Orthorhombic FePtPd from first principles

This crystal was modelled from FePtNi (Imm2; itself made from Ni by substitution) by replacing Ni by Pd.

How was it computed?
PBE: plane-wave DFT (GPAW), gave the structure
LAK: meta-GGA DFT (VASP), at the PBE geometry

Computing times, on virtual CPUs of a shared server
Method | k-points | One run
PBE (GPAW) | 14×14×14 | 5.3 min on 8 CPUs
LAK (VASP) | 14×14×14 | not given
One run is the wall time to compute the 3-atom cell from scratch, at fixed geometry with those k-points, plus any analysis of its bands, orbitals and charges, which differs between methods.

The density of states is a broadened average over interpolated bands, and can be 20% or more from the value at the Fermi level itself. The Fermi velocity is from interpolated bands, which at times puts it 10 to 20% too low. The spins were started parallel, and another order may lie lower.

Where are the atoms?
The crystal is orthorhombic, Imm2 (No. 44), with a = 2.752 Å, b = 3.764 Å, c = 8.430 Å. Its sites are Fe 2a (0, 0, 0.665); Pd 2a (0, 0, 0.329); Pt 2a (0, 0, 0.006).

What does the calculation predict?
Property | PBE | LAK
Formation energy (eV/atom) | −0.159 | n/a
Spin moment per atom (μB) | 1.22 | 1.29
Volume per atom (Å³) | 14.55 | n/a
Density of states at E_F (states/eV per atom) | 0.70 | 0.50
Mean Fermi velocity (10⁵ m/s) | 4.2 | 5.3

It has no band gap in PBE, and the states at the Fermi level are mainly Fe d, Pd d and Pt d. The force field EAM disagrees on the volume per atom, giving 13.48 Å³. The machine-learned potential SevenNet-l3i5 has no result, as it relaxes the parent to another structure.